Relaxed structures: VRh3

In VRh3, one V atom in 8 was replaced by Ti, Mo or W. All runs used one cell of 32 atoms, in which the atoms and the lattice relaxed.

VRh3 (Pm-3m), relaxed in r2SCAN+SOC:
{"group": "Pm-3m", "cell": {"a": 3.774}, "sites": [["Rh", "3c", 0, 0.5, 0.5], ["V", "1a", 0, 0, 0]]}

VRh3 (Pm-3m), relaxed in HISS:
{"group": "Pm-3m", "cell": {"a": 3.739}, "sites": [["Rh", "3c", 0, 0.5, 0.5], ["V", "1a", 0, 0, 0]]}

Ti substituting for V in VRh3 (Pm-3m), 1 in 8, relaxed in r2SCAN:
{"group": "Pm-3m", "cell": {"a": 7.559}, "sites": [["Rh", "12i", 0, 0.2524, 0.2524], ["Rh", "12j", 0.2505, 0.2505, 0.5], ["Ti", "1a", 0, 0, 0], ["V", "1b", 0.5, 0.5, 0.5], ["V", "3c", 0, 0.5, 0.5], ["V", "3d", 0, 0, 0.5]]}

Ti substituting for V in VRh3 (Pm-3m), 1 in 8, relaxed in PBEsol:
{"group": "Pm-3m", "cell": {"a": 7.521}, "sites": [["Rh", "12i", 0, 0.2523, 0.2523], ["Rh", "12j", 0.2506, 0.2506, 0.5], ["Ti", "1a", 0, 0, 0], ["V", "1b", 0.5, 0.5, 0.5], ["V", "3c", 0, 0.5, 0.5], ["V", "3d", 0, 0, 0.5]]}

Ti substituting for V in VRh3 (Pm-3m), 1 in 8, relaxed in r2SCAN+SOC:
{"group": "Pm-3m", "cell": {"a": 7.56}, "sites": [["Rh", "12i", 0, 0.2524, 0.2524], ["Rh", "12j", 0.2506, 0.2506, 0.5], ["Ti", "1a", 0, 0, 0], ["V", "1b", 0.5, 0.5, 0.5], ["V", "3c", 0, 0.5, 0.5], ["V", "3d", 0, 0, 0.5]]}

Ti substituting for V in VRh3 (Pm-3m), 1 in 8, relaxed in HSE06:
{"group": "Pm-3m", "cell": {"a": 7.516}, "sites": [["Rh", "12i", 0, 0.2525, 0.2525], ["Rh", "12j", 0.2505, 0.2505, 0.5], ["Ti", "1a", 0, 0, 0], ["V", "1b", 0.5, 0.5, 0.5], ["V", "3c", 0, 0.5, 0.5], ["V", "3d", 0, 0, 0.5]]}

Ti substituting for V in VRh3 (Pm-3m), 1 in 8, relaxed in HISS:
{"group": "Pm-3m", "cell": {"a": 7.49}, "sites": [["Rh", "12i", 0, 0.2524, 0.2524], ["Rh", "12j", 0.2505, 0.2505, 0.5], ["Ti", "1a", 0, 0, 0], ["V", "1b", 0.5, 0.5, 0.5], ["V", "3c", 0, 0.5, 0.5], ["V", "3d", 0, 0, 0.5]]}

Mo substituting for V in VRh3 (Pm-3m), 1 in 8, relaxed in r2SCAN:
{"group": "Pm-3m", "cell": {"a": 7.562}, "sites": [["Mo", "1a", 0, 0, 0], ["Rh", "12i", 0, 0.251, 0.251], ["Rh", "12j", 0.2503, 0.2503, 0.5], ["V", "1b", 0.5, 0.5, 0.5], ["V", "3c", 0, 0.5, 0.5], ["V", "3d", 0, 0, 0.5]]}

Mo substituting for V in VRh3 (Pm-3m), 1 in 8, relaxed in PBEsol:
{"group": "Pm-3m", "cell": {"a": 7.525}, "sites": [["Mo", "1a", 0, 0, 0], ["Rh", "12i", 0, 0.251, 0.251], ["Rh", "12j", 0.2503, 0.2503, 0.5], ["V", "1b", 0.5, 0.5, 0.5], ["V", "3c", 0, 0.5, 0.5], ["V", "3d", 0, 0, 0.5]]}

Mo substituting for V in VRh3 (Pm-3m), 1 in 8, relaxed in r2SCAN+SOC:
{"group": "Pm-3m", "cell": {"a": 7.563}, "sites": [["Mo", "1a", 0, 0, 0], ["Rh", "12i", 0, 0.251, 0.251], ["Rh", "12j", 0.2502, 0.2502, 0.5], ["V", "1b", 0.5, 0.5, 0.5], ["V", "3c", 0, 0.5, 0.5], ["V", "3d", 0, 0, 0.5]]}

Mo substituting for V in VRh3 (Pm-3m), 1 in 8, relaxed in HSE06:
{"group": "Pm-3m", "cell": {"a": 7.518}, "sites": [["Mo", "1a", 0, 0, 0], ["Rh", "12i", 0, 0.2509, 0.2509], ["Rh", "12j", 0.2502, 0.2502, 0.5], ["V", "1b", 0.5, 0.5, 0.5], ["V", "3c", 0, 0.5, 0.5], ["V", "3d", 0, 0, 0.5]]}

Mo substituting for V in VRh3 (Pm-3m), 1 in 8, relaxed in HISS:
{"group": "Pm-3m", "cell": {"a": 7.492}, "sites": [["Mo", "1a", 0, 0, 0], ["Rh", "12i", 0, 0.2508, 0.2508], ["Rh", "12j", 0.2502, 0.2502, 0.5], ["V", "1b", 0.5, 0.5, 0.5], ["V", "3c", 0, 0.5, 0.5], ["V", "3d", 0, 0, 0.5]]}

W substituting for V in VRh3 (Pm-3m), 1 in 8, relaxed in r2SCAN:
{"group": "Pm-3m", "cell": {"a": 7.564}, "sites": [["Rh", "12i", 0, 0.251, 0.251], ["Rh", "12j", 0.2502, 0.2502, 0.5], ["V", "1b", 0.5, 0.5, 0.5], ["V", "3c", 0, 0.5, 0.5], ["V", "3d", 0, 0, 0.5], ["W", "1a", 0, 0, 0]]}

W substituting for V in VRh3 (Pm-3m), 1 in 8, relaxed in PBEsol:
{"group": "Pm-3m", "cell": {"a": 7.527}, "sites": [["Rh", "12i", 0, 0.2511, 0.2511], ["Rh", "12j", 0.2502, 0.2502, 0.5], ["V", "1b", 0.5, 0.5, 0.5], ["V", "3c", 0, 0.5, 0.5], ["V", "3d", 0, 0, 0.5], ["W", "1a", 0, 0, 0]]}

W substituting for V in VRh3 (Pm-3m), 1 in 8, relaxed in r2SCAN+SOC:
{"group": "Pm-3m", "cell": {"a": 7.564}, "sites": [["Rh", "12i", 0, 0.251, 0.251], ["Rh", "12j", 0.2502, 0.2502, 0.5], ["V", "1b", 0.5, 0.5, 0.5], ["V", "3c", 0, 0.5, 0.5], ["V", "3d", 0, 0, 0.5], ["W", "1a", 0, 0, 0]]}

W substituting for V in VRh3 (Pm-3m), 1 in 8, relaxed in HSE06:
{"group": "Pm-3m", "cell": {"a": 7.52}, "sites": [["Rh", "12i", 0, 0.251, 0.251], ["Rh", "12j", 0.2502, 0.2502, 0.5], ["V", "1b", 0.5, 0.5, 0.5], ["V", "3c", 0, 0.5, 0.5], ["V", "3d", 0, 0, 0.5], ["W", "1a", 0, 0, 0]]}

W substituting for V in VRh3 (Pm-3m), 1 in 8, relaxed in HISS:
{"group": "Pm-3m", "cell": {"a": 7.494}, "sites": [["Rh", "12i", 0, 0.2509, 0.2509], ["Rh", "12j", 0.2502, 0.2502, 0.5], ["V", "1b", 0.5, 0.5, 0.5], ["V", "3c", 0, 0.5, 0.5], ["V", "3d", 0, 0, 0.5], ["W", "1a", 0, 0, 0]]}
